Relaxed structures: Ti6Cr2C3N5

One point defect at a time was put into Ti6Cr2C3N5: C vacancy (site 1 of 3); C vacancy (site 2 of 3); Ti vacancy (site 1 of 6). The perfect cell has 32 atoms. Its lattice was held, and the atoms relaxed.

Ti6Cr2C3N5 (P1), spin-polarized, relaxed in r2SCAN:
32
Lattice="-0.0001 -6.0071 0.0002 6.5284 -1.5017 -0.0049 0.3377 1.5014 7.7701" pbc="T T T"
N 2.079 -6.008 0.489
N 2.079 -3.004 0.489
Cr 4.106 -6.006 1.04
Cr 4.106 -3.003 1.04
N 6.167 -6.007 1.444
N 6.167 -3.004 1.444
Ti 1.771 -4.506 1.925
Ti 1.771 -1.502 1.924
C 3.772 -4.506 2.413
C 3.772 -1.502 2.413
Ti 5.816 -4.506 2.893
Ti 5.816 -1.502 2.893
N 1.383 -3.004 3.371
N 1.383 0 3.371
Ti 3.46 -3.004 3.915
Ti 3.46 -0.001 3.915
C 5.498 -6.007 4.382
C 5.498 -3.003 4.382
Ti 0.993 -4.505 4.87
Ti 0.993 -1.501 4.87
N 3.107 -4.506 5.362
N 3.107 -1.503 5.362
Cr 5.184 -4.503 5.755
Cr 5.184 -1.499 5.755
C 0.678 -3.004 6.317
C 0.678 0 6.317
Ti 2.793 -3.004 6.823
Ti 2.793 0 6.822
N 4.796 -3.005 7.288
N 4.796 -0.001 7.288
Ti 6.758 -3.004 7.719
Ti 6.758 -0.001 7.719

A neutral C vacancy (site 1 of 3) in Ti6Cr2C3N5 (P1), 32-atom cell, spin-polarized, relaxed in r2SCAN:
31
Lattice="-0.0001 -6.0071 0.0002 6.5284 -1.5017 -0.0049 0.3377 1.5014 7.7701" pbc="T T T"
N 2.094 -5.998 0.502
N 2.085 -3.014 0.505
Cr 4.131 -6.036 0.976
Cr 4.114 -2.983 0.981
N 6.169 -5.994 1.453
N 6.155 -3.014 1.45
Ti 1.66 -4.515 1.901
Ti 1.795 -1.496 1.926
C 3.774 -1.501 2.415
Ti 5.921 -4.502 2.913
Ti 5.8 -1.51 2.893
N 1.383 -3.012 3.367
N 1.403 0.012 3.367
Ti 3.427 -2.951 3.97
Ti 3.438 -0.053 3.977
C 5.486 -5.996 4.37
C 5.478 -3.012 4.373
Ti 0.999 -4.512 4.876
Ti 0.983 -1.497 4.874
N 3.106 -4.505 5.351
N 3.11 -1.502 5.353
Cr 5.179 -4.506 5.743
Cr 5.188 -1.501 5.741
C 0.677 -3.003 6.319
C 0.668 0 6.315
Ti 2.792 -3.01 6.827
Ti 2.78 0.008 6.82
N 4.794 -3.002 7.297
N 4.796 0.005 7.304
Ti 6.764 -2.997 7.727
Ti 6.791 -0.005 7.729

A neutral C vacancy (site 1 of 3) in Ti6Cr2C3N5 (P1), 32-atom cell, spin-polarized, relaxed in PBEsol:
31
Lattice="-0.0012 -5.9499 0.0002 6.4644 -1.4862 -0.0035 0.3364 1.4873 7.7" pbc="T T T"
N 2.08 -5.939 0.497
N 2.066 -2.985 0.496
Cr 4.108 -5.969 0.968
Cr 4.073 -2.964 0.967
N 6.098 -5.935 1.445
N 6.086 -2.984 1.442
Ti 1.627 -4.471 1.874
Ti 1.771 -1.484 1.896
C 3.742 -1.487 2.375
Ti 5.837 -4.454 2.909
Ti 5.747 -1.494 2.875
N 1.368 -2.982 3.338
N 1.39 0.01 3.339
Ti 3.391 -2.922 3.923
Ti 3.404 -0.052 3.927
C 5.438 -5.94 4.359
C 5.427 -2.979 4.361
Ti 1.005 -4.465 4.826
Ti 0.988 -1.483 4.829
N 3.089 -4.461 5.299
N 3.098 -1.487 5.304
Cr 5.167 -1.481 5.632
Cr 5.145 -4.464 5.66
C 0.654 -2.975 6.26
C 0.646 0.001 6.257
Ti 2.773 -2.982 6.776
Ti 2.761 0.009 6.77
N 4.74 -2.975 7.251
N 4.743 0.002 7.263
Ti 6.684 -2.968 7.675
Ti 6.709 -0.004 7.676

A neutral C vacancy (site 2 of 3) in Ti6Cr2C3N5 (P1), 32-atom cell, spin-polarized, relaxed in r2SCAN:
31
Lattice="-0.0001 -6.0071 0.0002 6.5284 -1.5017 -0.0049 0.3377 1.5014 7.7701" pbc="T T T"
N 2.083 -6.008 0.489
N 2.085 -3.003 0.488
Cr 4.109 -6.008 1.052
Cr 4.092 -3.006 1.062
N 6.17 -6.007 1.452
N 6.165 -3.003 1.452
Ti 1.762 -4.497 1.92
Ti 1.778 -1.506 1.919
C 3.785 -4.516 2.425
C 3.794 -1.495 2.421
Ti 5.838 -4.45 2.835
Ti 5.852 -1.555 2.836
N 1.366 -3.013 3.374
N 1.382 0.007 3.381
Ti 3.477 -2.992 3.918
Ti 3.361 -0.004 3.881
C 5.495 -3.005 4.379
Ti 1.098 -4.497 4.883
Ti 0.97 -1.506 4.873
N 3.1 -4.517 5.351
N 3.116 -1.492 5.356
Cr 5.142 -4.476 5.832
Cr 5.162 -1.527 5.826
C 0.659 -3.014 6.3
C 0.669 0.011 6.302
Ti 2.77 -2.997 6.817
Ti 2.787 -0.011 6.809
N 4.801 -3.009 7.267
N 4.796 -0.002 7.284
Ti 6.793 -3.011 7.723
Ti 6.764 0.004 7.7

A neutral C vacancy (site 2 of 3) in Ti6Cr2C3N5 (P1), 32-atom cell, spin-polarized, relaxed in PBEsol:
31
Lattice="-0.0012 -5.9499 0.0002 6.4644 -1.4862 -0.0035 0.3364 1.4873 7.7" pbc="T T T"
N 2.072 -5.951 0.477
N 2.079 -2.973 0.477
Cr 4.071 -5.951 1.061
Cr 4.034 -2.982 1.115
N 6.103 -5.953 1.441
N 6.094 -2.972 1.439
Ti 1.733 -4.458 1.893
Ti 1.755 -1.489 1.891
C 3.751 -4.475 2.383
C 3.764 -1.479 2.378
Ti 5.785 -4.407 2.818
Ti 5.802 -1.542 2.819
N 1.356 -2.981 3.344
N 1.375 0.005 3.353
Ti 3.359 -0.005 3.831
Ti 3.437 -2.967 3.873
C 5.447 -2.977 4.349
Ti 1.098 -4.457 4.832
Ti 0.981 -1.49 4.827
N 3.079 -4.47 5.294
N 3.102 -1.478 5.3
Cr 5.082 -4.31 5.82
Cr 5.123 -1.626 5.811
C 0.624 -2.984 6.234
C 0.648 0.009 6.241
Ti 2.733 -2.97 6.745
Ti 2.773 -0.006 6.743
N 4.743 -2.965 7.226
N 4.751 -0.002 7.171
Ti 6.668 0.006 7.63
Ti 6.73 -2.981 7.661

A neutral Ti vacancy (site 1 of 6) in Ti6Cr2C3N5 (P1), 32-atom cell, spin-polarized, relaxed in r2SCAN:
31
Lattice="-0.0001 -6.0071 0.0002 6.5284 -1.5017 -0.0049 0.3377 1.5014 7.7701" pbc="T T T"
N 2.183 -5.998 0.513
N 2.074 -3.004 0.481
Cr 4.188 -6.032 1.009
Cr 4.172 -2.976 0.996
N 6.202 -5.953 1.519
N 6.183 -3.059 1.505
Ti 1.715 -4.53 1.879
Ti 1.714 -1.477 1.87
C 3.775 -4.504 2.421
C 3.783 -1.504 2.402
Ti 5.847 -1.502 2.819
Ti 5.826 -4.512 2.927
N 1.386 -3.002 3.369
N 1.381 -0.001 3.351
Ti 3.452 -3.005 3.894
Ti 3.455 -0.005 3.898
C 5.494 -6.018 4.406
C 5.49 -2.998 4.386
Ti 0.986 -1.494 4.847
Ti 0.976 -4.515 4.937
N 3.101 -1.508 5.349
N 3.087 -4.5 5.364
Cr 5.214 -4.529 5.831
Cr 5.201 -1.484 5.806
C 0.698 -2.975 6.301
C 0.668 -0.037 6.281
Ti 2.701 -3.014 6.811
Ti 2.755 0.026 6.831
N 4.821 -3.007 7.294
N 4.676 -0.005 7.261
Ti 6.781 -2.988 7.723

A neutral Ti vacancy (site 1 of 6) in Ti6Cr2C3N5 (P1), 32-atom cell, spin-polarized, relaxed in PBEsol:
31
Lattice="-0.0012 -5.9499 0.0002 6.4644 -1.4862 -0.0035 0.3364 1.4873 7.7" pbc="T T T"
N 2.155 -5.945 0.488
N 2.069 -2.973 0.468
Cr 4.136 -2.947 1.027
Cr 4.137 -5.957 1.05
N 6.108 -5.904 1.472
N 6.09 -3.018 1.478
Ti 1.667 -4.475 1.84
Ti 1.679 -1.463 1.83
C 3.743 -4.453 2.351
C 3.741 -1.487 2.353
Ti 5.785 -1.474 2.823
Ti 5.766 -4.464 2.941
N 1.36 -2.966 3.346
N 1.364 -0.004 3.329
Ti 3.415 -2.968 3.869
Ti 3.399 -0.002 3.859
C 5.449 -5.965 4.35
C 5.432 -2.964 4.436
Ti 0.997 -4.462 4.834
Ti 0.984 -1.489 4.779
N 3.079 -4.469 5.303
N 3.06 -1.477 5.303
Cr 5.258 -4.657 5.815
Cr 5.244 -1.324 5.771
C 0.631 -2.981 6.255
C 0.617 0.008 6.253
Ti 2.665 0.015 6.735
Ti 2.736 -2.993 6.757
N 4.755 -2.987 7.207
N 4.729 -0.003 7.171
Ti 6.673 -2.98 7.693
